Relaxed structures: PtNiAlAs

Biaxial strain was applied to PtNiAlAs in the (001) plane. Positive strain is tensile. Indices refer to the conventional cell of the ordered crystal (Pmn21). The atoms and the rest of the lattice relaxed, so that the only stress is the imposed one.

PtNiAlAs (Pmn21), -0.75% biaxial strain in the (001) plane, relaxed in PBE (VASP):
{"group": "Pmn2_1", "cell": {"a": 3.675, "b": 5.513, "c": 5.975}, "sites": [["Al", "2a", 0, 0.9284, 0.4103], ["As", "2a", 0, 0.4249, 0.077], ["Ni", "2a", 0, 0.2674, 0.6927], ["Pt", "2a", 0, 0.7761, 0.82]]}

PtNiAlAs (Pmn21), +0.75% biaxial strain in the (001) plane, relaxed in PBE (VASP):
{"group": "Pmn2_1", "cell": {"a": 3.731, "b": 5.596, "c": 5.853}, "sites": [["Al", "2a", 0, 0.9301, 0.4052], ["As", "2a", 0, 0.422, 0.0795], ["Ni", "2a", 0, 0.2657, 0.6926], ["Pt", "2a", 0, 0.7756, 0.8228]]}

PtNiAlAs (Pmn21), +1.5% biaxial strain in the (001) plane, relaxed in PBE (VASP):
{"group": "Pmn2_1", "cell": {"a": 3.758, "b": 5.638, "c": 5.791}, "sites": [["Al", "2a", 0, 0.9308, 0.4023], ["As", "2a", 0, 0.4204, 0.0808], ["Ni", "2a", 0, 0.2646, 0.6924], ["Pt", "2a", 0, 0.7755, 0.8244]]}

PtNiAlAs (Pmn21), +1.5% biaxial strain in the (001) plane, other dimensions held, relaxed in PBE (VASP):
{"group": "Pmn2_1", "cell": {"a": 3.758, "b": 5.638, "c": 5.914}, "sites": [["Al", "2a", 0, 0.9329, 0.4066], ["As", "2a", 0, 0.4233, 0.0783], ["Ni", "2a", 0, 0.265, 0.6942], ["Pt", "2a", 0, 0.7749, 0.8209]]}
